Relaxed structures: Sr2In3Bi2

Films of Sr2In3Bi2 with (110) faces were cut to different thicknesses. Each has the bulk's composition, and bare surfaces. Indices refer to the conventional cell of the ordered crystal (C2/m). The in-plane lattice was held at the bulk's, and all atoms relaxed.

The (110) surface of Sr2In3Bi2 (C2/m), 4.7 Å film, relaxed in PBEsol:
7
Lattice="7.434 0.0011 0 -1.4855 6.1854 0 0 0 16.4557" pbc="T T F"
Bi 4.507 5.723 6.652
Sr 0.711 5.987 6.722
In 2.825 3.227 7.599
In 0 2.205 8.228
In 4.609 1.183 8.856
Sr 5.238 4.609 9.734
Bi 1.442 4.873 9.804

The (110) surface of Sr2In3Bi2 (C2/m), 4.7 Å film, relaxed in r2SCAN:
7
Lattice="7.4432 0.0763 0 -1.4247 6.3154 0 0 0 16.4557" pbc="T T F"
Bi 4.569 5.881 6.642
Sr 0.799 6.152 6.695
In 2.853 3.339 7.602
In 0.023 2.256 8.228
In 4.635 1.25 8.854
Sr 5.264 4.752 9.761
Bi 1.494 5.024 9.814

The (110) surface of Sr2In3Bi2 (C2/m), 14.2 Å film, relaxed in PBEsol:
21
Lattice="7.434 0.0011 0 -1.4855 6.1854 0 0 0 25.9235" pbc="T T F"
Bi 4.373 5.967 6.799
Sr 2.012 0.147 6.902
In 2.581 3.569 7.431
In 4.577 1.754 8.545
In -0.03 2.39 8.458
Bi 1.278 5.047 9.859
Sr 5.197 4.839 9.962
Sr 2.129 1.991 11.221
Bi 6.053 1.642 11.442
In 2.797 5.413 12.492
In 0.001 4.409 12.962
In 4.639 3.406 13.432
Bi 2.868 0.992 14.482
Sr 6.791 0.644 14.702
Sr 2.238 3.981 15.961
Bi 6.158 3.772 16.065
In 4.343 0.88 17.378
In 1.517 0.243 17.466
In 4.854 5.25 18.492
Sr -0.525 2.486 19.022
Bi 3.063 2.853 19.125

The (110) surface of Sr2In3Bi2 (C2/m), 14.2 Å film, relaxed in r2SCAN (doubtful: this method may have relaxed the cell to another structure than the given one):
21
Lattice="7.4432 0.0763 0 -1.4247 6.3154 0 0 0 25.9235" pbc="T T F"
Bi 4.456 6.216 6.633
Sr 2.153 0.323 6.858
In 2.648 3.822 7.324
In 4.854 2.16 8.176
In 0.176 2.527 8.529
Sr 5.244 5.114 9.868
Bi 1.349 5.171 9.85
Sr 2.216 2.044 11.235
Bi 6.007 1.761 11.414
In 2.821 5.525 12.504
In 0.045 4.513 12.962
In 4.712 3.577 13.419
Bi 2.951 1.025 14.51
Sr 6.743 0.742 14.689
Bi 6.185 3.931 16.073
Sr 2.289 3.988 16.055
In 1.339 0.183 17.394
In 4.104 0.626 17.748
In 4.885 5.28 18.599
Sr 6.805 2.464 19.065
Bi 3.077 2.886 19.29
